Relaxed structures: MoReS2Se2

In MoReS2Se2, every Mo atom was replaced by Ti, Hf or W. Each began in the structure of MoReS2Se2, and the atoms and the lattice relaxed within its symmetry.

HfReS2Se2 (P-6m2), held on the lattice of MoReS2Se2, relaxed in PBE+D3(BJ) (VASP):
{"group": "P-6m2", "cell": {"a": 3.26, "c": 12.163}, "sites": [["Hf", "1b", 0, 0, 0.5], ["Re", "1c", "1/3", "2/3", 0], ["S", "2g", 0, 0, 0.1209], ["Se", "2h", "1/3", "2/3", 0.3514]]}
